Monoclinic CaMnCO5 from first principles

The starting structure is that of SrBiNO5 (Cm), with Bi replaced by Mn, N replaced by C, and Sr replaced by Ca.

Method
VASP relaxed the atoms and the lattice in PBE+U, with PBE PAW potentials (C, O, Ca_pv, Mn_pv), a 520 eV cutoff, Gaussian smearing of 0.05 eV, U = 3.9 eV on Mn d and 5×5×4 k-points along the computed cell's own vectors. r2SCAN was run once at that geometry, with no U, from the same starting spins. The spins are collinear and spin–orbit coupling is left out, so no moment has an orbital part. An atom's moment is the part within a sphere round it, so the atoms' moments needn't add up to the cell's. In a test, such moments on V to Ni lay typically 0.2 to 0.4 μB from measured ordered moments. In a test, a search of spin orders like the one below ended with antiparallel spins for three in four known antiferromagnets, and with parallel ones for seven in eight ferromagnets.

Computing times, on virtual CPUs of a shared Intel Xeon server
Method | k-points | Work | Runs | Total CPU time
PBE+U (VASP) | 5×5×4 | 1 cell of 16 atoms, relaxed | 8 | 2.2 h
r2SCAN (VASP) | 5×5×4 | 1 cell of 16 atoms, fixed geometry | 1 | 56 min
A total includes any relaxation, mostly from another method's geometry, and further runs for band edges, spin states, other properties or references, whose cells and meshes can differ.

The atoms moved far, or the cell changed much in shape, as it relaxed. So its bonds may not be those of the starting structure. In a metal, r2SCAN tends to overstate moments. The PBE+U formation energy is against the pure elements, each relaxed by the same method but with no U on Mn. It includes the fitted corrections of Wang et al. (2021) that the Materials Project uses: −0.687 eV for each O and −1.668 eV for each Mn. In a test on known compounds, such values lay typically 0.05 eV per atom from measured enthalpies, and over 0.18 in one case of ten. It doesn't show whether the crystal is stable against other compounds.

Structure
The crystal is monoclinic, Cm (No. 8), with a = 5.542 Å, b = 13.225 Å, c = 6.027 Å, β = 99.2°. These and the sites are of the conventional cell, and the computed one has 16 atoms.

Element | Site | Position | Spin moment in PBE+U (μB) | Spin moment in r2SCAN (μB)
C | 2a | 0.0256, 0, 0.5317 | 0.02 | 0.02
C | 2a | 0.4775, 0, 0.0334 | 0.01 | 0.02
O | 4b | 0.2407, 0.2596, 0.2615 | −0.12 | −0.03
O | 4b | 0.3138, 0.2650, 0.6922 | −0.11 | −0.02
O | 2a | 0.7121, 0, 0.0696 | −0.06 | −0.05
O | 4b | 0.3558, 0.0830, 0.0130 | −0.24 | −0.24
O | 2a | 0.9451, 0, 0.7151 | −0.02 | −0.01
O | 4b | 0.0760, 0.0818, 0.4244 | −0.14 | −0.10
Ca | 4b | 0.4576, 0.3589, 0.0096 | 0.00 | 0.00
Mn | 4b | 0.0320, 0.2358, 0.4814 | 3.60 | 3.32

Results
Property | Method and value
Net spin moment of the 16-atom cell | PBE+U gives 6.00 μB, r2SCAN gives 6.00 μB
Formation energy | PBE+U gives −2.202 eV/atom
Volume | PBE+U gives 13.63 Å³ per atom

In PBE+U the state given has parallel spins, and no gap or one of under 0.1 eV. Its spins started with sizes of 5 μB on Mn. The crystal was first relaxed from a start with parallel spins, and one other pattern of signs was then tried at that geometry. The first state is the one given. The other had antiparallel spins that cancel, and lay 273 meV per atom of Mn above it. An order that wasn't tried may lie lower. The relaxation kept the symmetry of the atoms and their starting spins. Any distortions of under 0.02 Å were then averaged out.